Relaxed structures: K2OsBr6

In K2OsBr6, one Br atom in 24 was replaced by S or Cl. All runs used one cell of 36 atoms, in which the atoms and the lattice relaxed.

K2OsBr6 (Fm-3m), spin-polarized, relaxed in SCAN (VASP):
{"group": "Fm-3m", "cell": {"a": 10.287}, "sites": [["Br", "24e", 0, 0, 0.2413], ["K", "8c", 0.25, 0.25, 0.25], ["Os", "4a", 0, 0, 0]]}

S substituting for Br in K2OsBr6 (Fm-3m), 1 in 24, spin-polarized, relaxed in PBEsol (VASP):
{"group": "P4mm", "cell": {"a": 10.299, "c": 9.889}, "sites": [["Br", "1a", 0, 0, 0.2383], ["Br", "1a", 0, 0, 0.7389], ["Br", "1b", 0.5, 0.5, 0.7849], ["Br", "2c", 0, 0.5, 0.2397], ["Br", "2c", 0, 0.5, 0.7392], ["Br", "4e", 0, 0.2404, 0.9886], ["Br", "4e", 0, 0.2599, 0.49], ["Br", "4f", 0.2414, 0.5, 0.4909], ["Br", "4f", 0.2614, 0.5, 0.0286], ["K", "4d", 0.24, 0.24, 0.247], ["K", "4d", 0.2599, 0.2599, 0.7506], ["Os", "1a", 0, 0, 0.9872], ["Os", "1b", 0.5, 0.5, 0.0618], ["Os", "2c", 0, 0.5, 0.4863], ["S", "1b", 0.5, 0.5, 0.2756]]}

Cl substituting for Br in K2OsBr6 (Fm-3m), 1 in 24, spin-polarized, relaxed in PBEsol (VASP):
{"group": "P4mm", "cell": {"a": 10.208, "c": 10.167}, "sites": [["Br", "1a", 0, 0, 0.2432], ["Br", "1a", 0, 0, 0.7567], ["Br", "1b", 0.5, 0.5, 0.7601], ["Br", "2c", 0, 0.5, 0.2562], ["Br", "2c", 0, 0.5, 0.7427], ["Br", "4e", 0, 0.2424, 0.9999], ["Br", "4e", 0, 0.2576, 0.4996], ["Br", "4f", 0.2429, 0.5, 0.4986], ["Br", "4f", 0.2576, 0.5, 0.0033], ["Cl", "1b", 0.5, 0.5, 0.2327], ["K", "4d", 0.2496, 0.2496, 0.7502], ["K", "4d", 0.2529, 0.2529, 0.2503], ["Os", "1a", 0, 0, 0.0003], ["Os", "1b", 0.5, 0.5, 0.0031], ["Os", "2c", 0, 0.5, 0.4992]]}

Cl substituting for Br in K2OsBr6 (Fm-3m), 1 in 24, spin-polarized, relaxed in SCAN (VASP):
{"group": "P4mm", "cell": {"a": 10.296, "c": 10.301}, "sites": [["Br", "1a", 0, 0, 0.241], ["Br", "1a", 0, 0, 0.7577], ["Br", "1b", 0.5, 0.5, 0.7642], ["Br", "2c", 0, 0.5, 0.2569], ["Br", "2c", 0, 0.5, 0.7416], ["Br", "4e", 0, 0.2403, 0.9994], ["Br", "4e", 0, 0.2604, 0.4993], ["Br", "4f", 0.2428, 0.5, 0.4984], ["Br", "4f", 0.2577, 0.5, 0.0034], ["Cl", "1b", 0.5, 0.5, 0.2293], ["K", "4d", 0.2537, 0.2537, 0.7543], ["K", "4d", 0.2567, 0.2567, 0.2475], ["Os", "1a", 0, 0, 0.9996], ["Os", "1b", 0.5, 0.5, 0.0035], ["Os", "2c", 0, 0.5, 0.499]]}
